Relaxed structures: TiRh7

In TiRh7, every Rh atom was replaced by Co or Ru. Each began in the structure of TiRh7, and the atoms and the lattice relaxed within its symmetry.

TiRh7 (Fm-3m), relaxed in BLYP (VASP):
{"group": "Fm-3m", "cell": {"a": 7.809}, "sites": [["Rh", "4b", 0, 0, 0.5], ["Rh", "24d", 0, 0.25, 0.25], ["Ti", "4a", 0, 0, 0]]}

TiCo7 (Fm-3m), spin-polarized, relaxed in BLYP (VASP) (doubtful):
{"group": "Fm-3m", "cell": {"a": 7.229}, "sites": [["Co", "4b", 0, 0, 0.5], ["Co", "24d", 0, 0.25, 0.25], ["Ti", "4a", 0, 0, 0]]}

TiRu7 (Fm-3m), relaxed in BLYP (VASP):
{"group": "Fm-3m", "cell": {"a": 7.775}, "sites": [["Ru", "4b", 0, 0, 0.5], ["Ru", "24d", 0, 0.25, 0.25], ["Ti", "4a", 0, 0, 0]]}

TiRu7 (Fm-3m), relaxed in r2SCAN+rVV10 (our DFT code):
{"group": "Fm-3m", "cell": {"a": 7.586}, "sites": [["Ru", "4b", 0, 0, 0.5], ["Ru", "24d", 0, 0.25, 0.25], ["Ti", "4a", 0, 0, 0]]}

TiRu7 (Fm-3m), relaxed in HSEsol (our DFT code):
{"group": "Fm-3m", "cell": {"a": 7.508}, "sites": [["Ru", "4b", 0, 0, 0.5], ["Ru", "24d", 0, 0.25, 0.25], ["Ti", "4a", 0, 0, 0]]}

TiRu7 (Fm-3m), relaxed in HSE06 (our DFT code):
{"group": "Fm-3m", "cell": {"a": 7.558}, "sites": [["Ru", "4b", 0, 0, 0.5], ["Ru", "24d", 0, 0.25, 0.25], ["Ti", "4a", 0, 0, 0]]}

TiCo7 (Fm-3m), held on the lattice of TiRh7, spin-polarized, relaxed in r2SCAN (our DFT code) (doubtful):
{"group": "Fm-3m", "cell": {"a": 7.617}, "sites": [["Co", "4b", 0, 0, 0.5], ["Co", "24d", 0, 0.25, 0.25], ["Ti", "4a", 0, 0, 0]]}

TiCo7 (Fm-3m), held on the lattice of TiRh7, spin-polarized, relaxed in PBEsol (our DFT code) (doubtful):
{"group": "Fm-3m", "cell": {"a": 7.576}, "sites": [["Co", "4b", 0, 0, 0.5], ["Co", "24d", 0, 0.25, 0.25], ["Ti", "4a", 0, 0, 0]]}

TiCo7 (Fm-3m), held on the lattice of TiRh7, spin-polarized, relaxed in BLYP (VASP) (doubtful):
{"group": "Fm-3m", "cell": {"a": 7.809}, "sites": [["Co", "4b", 0, 0, 0.5], ["Co", "24d", 0, 0.25, 0.25], ["Ti", "4a", 0, 0, 0]]}

TiCo7 (Fm-3m), held on the lattice of TiRh7, spin-polarized, relaxed in r2SCAN+rVV10 (our DFT code) (doubtful):
{"group": "Fm-3m", "cell": {"a": 7.593}, "sites": [["Co", "4b", 0, 0, 0.5], ["Co", "24d", 0, 0.25, 0.25], ["Ti", "4a", 0, 0, 0]]}
